Relaxed structures: ScZnAlO4

Films of ScZnAlO4 with (11-20) faces were cut to different thicknesses. Each has the bulk's composition, and bare surfaces. Indices refer to the conventional cell of the ordered crystal (R3m). The in-plane lattice was held at the bulk's, and all atoms relaxed.

The (11-20) surface of ScZnAlO4 (R3m), 4.8 Å film, relaxed in PBEsol:
21
Lattice="8.6107 0 0 -1.1997 5.4362 0 0 0 16.2141" pbc="T T F"
O 0.926 1.144 6.437
O 4.398 1.9 6.399
O 6.816 4.115 6.525
Sc -0.193 2.859 6.603
O 2.076 3.43 6.574
Al 2.614 1.742 6.65
Zn 5.031 3.648 6.666
Sc 0.024 0.023 8.107
O 2.923 0.698 8.107
Zn 5.348 1.203 8.107
O 7.391 1.71 8.107
O 0.272 4.024 8.107
Al 2.154 4.37 8.107
O 4.051 4.658 8.107
Zn 5.031 3.648 9.548
Al 2.614 1.742 9.564
Sc -0.193 2.859 9.611
O 2.076 3.43 9.64
O 6.816 4.115 9.689
O 0.926 1.144 9.777
O 4.398 1.9 9.815

The (11-20) surface of ScZnAlO4 (R3m), 6.4 Å film, relaxed in PBEsol:
28
Lattice="8.6107 0 0 -1.1997 5.4362 0 0 0 17.8212" pbc="T T F"
O 4.363 1.931 6.327
O 0.971 1.089 6.449
O 6.862 4.065 6.517
O 1.996 3.394 6.632
Al 2.623 1.733 6.691
Zn 5.053 3.646 6.706
Sc -0.148 2.851 6.767
Sc -0.001 0.021 7.925
Zn 5.365 1.198 7.937
O 7.296 1.651 8.006
O 4.057 4.659 8.038
Al 2.139 4.365 8.102
O 3.026 0.721 8.169
O 0.262 4.011 8.335
O 0.862 1.293 9.487
Al 2.739 1.647 9.719
O 2.427 3.439 9.652
O 4.657 1.941 9.784
O 6.697 4.369 9.815
Sc -0.601 2.739 9.896
Zn 4.765 3.916 9.884
Sc 0.452 0.133 11.054
Zn 5.653 0.928 11.116
Al 2.023 4.451 11.13
O 2.596 0.676 11.189
O 7.462 1.347 11.305
O 0.371 3.807 11.372
O 3.763 4.649 11.495

The (11-20) surface of ScZnAlO4 (R3m), 8.0 Å film, relaxed in PBEsol:
35
Lattice="8.6107 0 0 -1.1997 5.4362 0 0 0 19.4283" pbc="T T F"
O 0.98 1.086 6.424
O 4.371 1.928 6.372
O 2.001 3.388 6.627
O 6.885 4.083 6.557
Al 2.628 1.726 6.689
Sc -0.13 2.84 6.689
Zn 5.08 3.656 6.696
Sc 0.108 0.028 8.023
Zn 5.388 1.2 7.966
O 7.344 1.629 7.977
O 4.004 4.679 7.966
Al 2.132 4.34 8.123
O 2.919 0.685 8.179
O 0.285 3.919 8.316
O 0.847 1.258 9.714
Al 2.699 1.612 9.714
O 4.674 1.939 9.714
Sc 7.904 2.717 9.714
O 2.484 3.448 9.714
Zn 4.747 3.94 9.714
O 6.63 4.407 9.714
O 0.285 3.919 11.112
O 2.919 0.685 11.249
Al 2.132 4.34 11.305
Sc 0.108 0.028 11.405
Zn 5.388 1.2 11.463
O 7.344 1.629 11.451
O 4.004 4.679 11.462
Al 2.628 1.726 12.739
Sc -0.13 2.84 12.739
Zn 5.08 3.656 12.732
O 2.001 3.388 12.801
O 6.885 4.083 12.872
O 0.98 1.086 13.005
O 4.371 1.928 13.056
